Relaxed structures: CoNi3Ge2

Superlattices of CoNi3Ge2 and PdNi3Ge2 were built with (001) interfaces. Each has n planes of Co and then n of Pd, and n was varied. Each stands free: its atoms and lattice relaxed, so the two kinds of layer share one in-plane lattice. The two pure crystals are given unstrained, in the same structure.

CoPdNi6Ge4 (P4mm), 1 + 1 superlattice, relaxed in PBEsol (VASP):
{"group": "P4mm", "cell": {"a": 3.479, "c": 12.153}, "sites": [["Co", "1b", 0.5, 0.5, 0.8527], ["Ge", "1a", 0, 0, 0.3025], ["Ge", "1a", 0, 0, 0.8143], ["Ge", "1b", 0.5, 0.5, 0.0392], ["Ge", "1b", 0.5, 0.5, 0.5556], ["Ni", "1a", 0, 0, 0.0026], ["Ni", "1a", 0, 0, 0.4992], ["Ni", "2c", 0, 0.5, 0.1703], ["Ni", "2c", 0, 0.5, 0.683], ["Pd", "1b", 0.5, 0.5, 0.3586]]}

CoPdNi6Ge4 (P4mm), 2 + 2 superlattice, relaxed in r2SCAN (VASP):
{"group": "P4mm", "cell": {"a": 3.5, "c": 24.297}, "sites": [["Co", "1b", 0.5, 0.5, 0.6791], ["Co", "1b", 0.5, 0.5, 0.9239], ["Ge", "1a", 0, 0, 0.1479], ["Ge", "1a", 0, 0, 0.4043], ["Ge", "1a", 0, 0, 0.66], ["Ge", "1a", 0, 0, 0.9038], ["Ge", "1b", 0.5, 0.5, 0.0168], ["Ge", "1b", 0.5, 0.5, 0.2747], ["Ge", "1b", 0.5, 0.5, 0.531], ["Ge", "1b", 0.5, 0.5, 0.7732], ["Ni", "1a", 0, 0, 0.2477], ["Ni", "1a", 0, 0, 0.5024], ["Ni", "1a", 0, 0, 0.7538], ["Ni", "1a", 0, 0, 0.9983], ["Ni", "2c", 0, 0.5, 0.0821], ["Ni", "2c", 0, 0.5, 0.3381], ["Ni", "2c", 0, 0.5, 0.5944], ["Ni", "2c", 0, 0.5, 0.8385], ["Pd", "1b", 0.5, 0.5, 0.1766], ["Pd", "1b", 0.5, 0.5, 0.4318]]}

CoPdNi6Ge4 (P4mm), 2 + 2 superlattice, relaxed in PBEsol (VASP):
{"group": "P4mm", "cell": {"a": 3.481, "c": 24.286}, "sites": [["Co", "1b", 0.5, 0.5, 0.6789], ["Co", "1b", 0.5, 0.5, 0.9238], ["Ge", "1a", 0, 0, 0.1484], ["Ge", "1a", 0, 0, 0.4045], ["Ge", "1a", 0, 0, 0.66], ["Ge", "1a", 0, 0, 0.9041], ["Ge", "1b", 0.5, 0.5, 0.0168], ["Ge", "1b", 0.5, 0.5, 0.2745], ["Ge", "1b", 0.5, 0.5, 0.5305], ["Ge", "1b", 0.5, 0.5, 0.7729], ["Ni", "1a", 0, 0, 0.2477], ["Ni", "1a", 0, 0, 0.5023], ["Ni", "1a", 0, 0, 0.7538], ["Ni", "1a", 0, 0, 0.9986], ["Ni", "2c", 0, 0.5, 0.0824], ["Ni", "2c", 0, 0.5, 0.3382], ["Ni", "2c", 0, 0.5, 0.5942], ["Ni", "2c", 0, 0.5, 0.8385], ["Pd", "1b", 0.5, 0.5, 0.1766], ["Pd", "1b", 0.5, 0.5, 0.4316]]}
